Relaxed structures: Y3In2Al3N8

Biaxial strain was applied to Y3In2Al3N8 in the (001) plane. Positive strain is tensile. Indices refer to the conventional cell of the ordered crystal (Cm). The atoms and the rest of the lattice relaxed, so that the only stress is the imposed one.

Y3In2Al3N8 (Cm), -0.8% biaxial strain in the (001) plane, relaxed in PBEsol (VASP):
{"group": "Cm", "cell": {"a": 20.873, "b": 3.178, "c": 5.633, "beta": 95.95}, "sites": [["Al", "2a", 0.1303, 0, 0.352], ["Al", "2a", 0.3756, 0.5, 0.6371], ["Al", "2a", 0.3774, 0, 0.118], ["In", "2a", 0.4961, 0.5, 0.005], ["In", "2a", 0.4966, 0, 0.4939], ["N", "2a", 0.0537, 0, 0.6902], ["N", "2a", 0.0698, 0.5, 0.2236], ["N", "2a", 0.1832, 0.5, 0.5432], ["N", "2a", 0.187, 0, 0.0714], ["N", "2a", 0.3213, 0.5, 0.9403], ["N", "2a", 0.324, 0, 0.452], ["N", "2a", 0.4269, 0, 0.8116], ["N", "2a", 0.4287, 0.5, 0.2942], ["Y", "2a", 0.1191, 0.5, 0.8657], ["Y", "2a", 0.2527, 0, 0.7487], ["Y", "2a", 0.2577, 0.5, 0.2529]]}

Y3In2Al3N8 (Cm), -1.6% biaxial strain in the (001) plane, relaxed in PBEsol (VASP):
{"group": "Cm", "cell": {"a": 20.705, "b": 3.153, "c": 5.673, "beta": 96.16}, "sites": [["Al", "2a", 0.1302, 0, 0.3527], ["Al", "2a", 0.3751, 0.5, 0.6411], ["Al", "2a", 0.3779, 0, 0.1151], ["In", "2a", 0.4963, 0, 0.4916], ["In", "2a", 0.4966, 0.5, 0.0036], ["N", "2a", 0.0537, 0, 0.6884], ["N", "2a", 0.0696, 0.5, 0.2221], ["N", "2a", 0.1828, 0.5, 0.5427], ["N", "2a", 0.1872, 0, 0.0723], ["N", "2a", 0.3214, 0.5, 0.9427], ["N", "2a", 0.3238, 0, 0.4575], ["N", "2a", 0.4271, 0, 0.8092], ["N", "2a", 0.4289, 0.5, 0.2887], ["Y", "2a", 0.119, 0.5, 0.8668], ["Y", "2a", 0.2523, 0, 0.7503], ["Y", "2a", 0.2582, 0.5, 0.2552]]}

Y3In2Al3N8 (Cm), -2.4% biaxial strain in the (001) plane, relaxed in PBEsol (VASP):
{"group": "Cm", "cell": {"a": 20.537, "b": 3.127, "c": 5.721, "beta": 96.45}, "sites": [["Al", "2a", 0.1303, 0, 0.3528], ["Al", "2a", 0.3744, 0.5, 0.6459], ["Al", "2a", 0.3787, 0, 0.1098], ["In", "2a", 0.4958, 0, 0.4892], ["In", "2a", 0.4972, 0.5, 0.0024], ["N", "2a", 0.0535, 0, 0.6867], ["N", "2a", 0.0695, 0.5, 0.2205], ["N", "2a", 0.1823, 0.5, 0.5419], ["N", "2a", 0.1874, 0, 0.0733], ["N", "2a", 0.3215, 0.5, 0.945], ["N", "2a", 0.3236, 0, 0.465], ["N", "2a", 0.4273, 0, 0.8073], ["N", "2a", 0.4291, 0.5, 0.2821], ["Y", "2a", 0.1189, 0.5, 0.8676], ["Y", "2a", 0.2516, 0, 0.7522], ["Y", "2a", 0.2588, 0.5, 0.258]]}

Y3In2Al3N8 (Cm), -2.4% biaxial strain in the (001) plane, other dimensions held, relaxed in PBEsol (VASP):
{"group": "Cm", "cell": {"a": 20.543, "b": 3.127, "c": 5.596, "beta": 95.66}, "sites": [["Al", "2a", 0.1285, 0, 0.3626], ["Al", "2a", 0.376, 0.5, 0.6332], ["Al", "2a", 0.3771, 0, 0.1184], ["In", "2a", 0.496, 0, 0.4926], ["In", "2a", 0.4967, 0.5, 0.0034], ["N", "2a", 0.0559, 0, 0.6794], ["N", "2a", 0.0683, 0.5, 0.2195], ["N", "2a", 0.1823, 0.5, 0.5434], ["N", "2a", 0.1871, 0, 0.0731], ["N", "2a", 0.322, 0.5, 0.9413], ["N", "2a", 0.3245, 0, 0.4533], ["N", "2a", 0.428, 0.5, 0.2945], ["N", "2a", 0.4281, 0, 0.8099], ["Y", "2a", 0.1193, 0.5, 0.87], ["Y", "2a", 0.2528, 0, 0.7504], ["Y", "2a", 0.2573, 0.5, 0.2548]]}
